Relaxed structures: W2Co

Films of W2Co with (101) faces were cut to different thicknesses. Each has the bulk's composition, and bare surfaces. The in-plane lattice was held at the bulk's, and all atoms relaxed.

W2Co (I4/mcm), relaxed in r2SCAN (VASP):
{"group": "I4/mcm", "cell": {"a": 5.943, "c": 4.746}, "sites": [["Co", "4a", 0, 0, 0.25], ["W", "8h", 0.1597, 0.3403, 0.5]]}

W2Co (I4/mcm), relaxed in PBEsol (VASP):
{"group": "I4/mcm", "cell": {"a": 5.924, "c": 4.717}, "sites": [["Co", "4a", 0, 0, 0.25], ["W", "8h", 0.1597, 0.3403, 0.5]]}

The (101) surface of W2Co (I4/mcm), 3.7 Å film, relaxed in r2SCAN (VASP):
6
Lattice="4.8264 -0.0024 0 -1.1639 4.6839 0 0 0 15.5113" pbc="T T F"
W 1.857 3.48 6.737
Co -0.538 4.159 6.753
W 4.176 1.636 7.393
W 1.81 1.228 8.118
Co 0.534 3.391 8.758
W 2.965 4.068 8.774

The (101) surface of W2Co (I4/mcm), 3.7 Å film, relaxed in PBEsol (VASP):
6
Lattice="4.8069 -0.0002 0 -1.1571 4.6655 0 0 0 15.5113" pbc="T T F"
W 1.909 3.351 6.746
Co -0.482 4.147 6.751
W 4.177 1.667 7.315
W 1.787 1.189 8.196
Co 0.482 3.374 8.76
W 2.898 4.17 8.765

The (101) surface of W2Co (I4/mcm), 5.5 Å film, relaxed in r2SCAN (VASP):
9
Lattice="4.8264 -0.0024 0 -1.1639 4.6839 0 0 0 17.3563" pbc="T T F"
W 1.843 3.823 6.7
Co -0.594 4.124 6.799
W 4.085 1.678 7.26
W 1.783 1.136 8.306
Co 0.551 3.284 8.678
W 2.995 3.96 9.051
W 4.132 1.641 10.096
Co 1.642 2.375 10.557
W 0.763 4.668 10.656

The (101) surface of W2Co (I4/mcm), 5.5 Å film, relaxed in PBEsol (VASP):
9
Lattice="4.8069 -0.0002 0 -1.1571 4.6655 0 0 0 17.3563" pbc="T T F"
W 1.847 3.786 6.714
Co -0.585 4.125 6.803
W 4.062 1.676 7.265
W 1.772 1.135 8.302
Co 0.549 3.27 8.678
W 2.989 3.944 9.055
W 4.119 1.631 10.091
Co 1.651 2.375 10.553
W 0.737 4.654 10.643

The (101) surface of W2Co (I4/mcm), 7.4 Å film, relaxed in r2SCAN (VASP):
12
Lattice="4.8264 -0.0024 0 -1.1639 4.6839 0 0 0 19.2012" pbc="T T F"
W 1.878 3.607 6.726
Co -0.579 4.279 6.772
W 4.08 1.711 7.235
W 1.849 1.16 8.327
Co 0.552 3.31 8.67
W 3.014 4.015 9.005
W 4.133 1.715 10.196
Co 1.768 2.421 10.531
W 0.471 4.571 10.874
W 3.066 4.019 11.966
Co 2.899 1.452 12.429
W 0.442 2.125 12.476

The (101) surface of W2Co (I4/mcm), 7.4 Å film, relaxed in PBEsol (VASP):
12
Lattice="4.8069 -0.0002 0 -1.1571 4.6655 0 0 0 19.2012" pbc="T T F"
W 1.868 3.544 6.733
Co -0.572 4.252 6.789
W 4.074 1.708 7.24
W 1.842 1.15 8.33
Co 0.552 3.3 8.682
W 3.005 3.999 9.012
W 4.116 1.712 10.189
Co 1.762 2.411 10.519
W 0.471 4.561 10.871
W 3.047 4.002 11.961
Co 2.886 1.458 12.412
W 0.445 2.167 12.469

The (101) surface of W2Co (I4/mcm), 9.2 Å film, relaxed in r2SCAN (VASP):
15
Lattice="4.8264 -0.0024 0 -1.1639 4.6839 0 0 0 21.0461" pbc="T T F"
W 1.823 3.855 6.689
Co -0.588 4.132 6.787
W 4.107 1.676 7.249
W 1.809 1.147 8.318
Co 0.543 3.303 8.671
W 2.983 3.993 9.01
W 4.142 1.706 10.191
Co 1.728 2.394 10.523
W 0.479 4.572 10.855
W 2.978 3.997 12.036
Co 2.895 1.463 12.375
W 0.497 2.173 12.728
W 0.458 4.531 13.797
Co 3.972 0.564 14.259
W 3.123 2.839 14.357

The (101) surface of W2Co (I4/mcm), 9.2 Å film, relaxed in PBEsol (VASP):
15
Lattice="4.8069 -0.0002 0 -1.1571 4.6655 0 0 0 21.0461" pbc="T T F"
W 1.829 3.812 6.709
Co -0.578 4.128 6.801
W 4.091 1.671 7.256
W 1.806 1.142 8.323
Co 0.546 3.289 8.678
W 2.98 3.975 9.029
W 4.131 1.699 10.194
Co 1.721 2.385 10.523
W 0.476 4.559 10.852
W 2.962 3.989 12.017
Co 2.881 1.462 12.368
W 0.494 2.168 12.723
W 0.458 4.513 13.79
Co 3.966 0.573 14.245
W 3.081 2.833 14.337
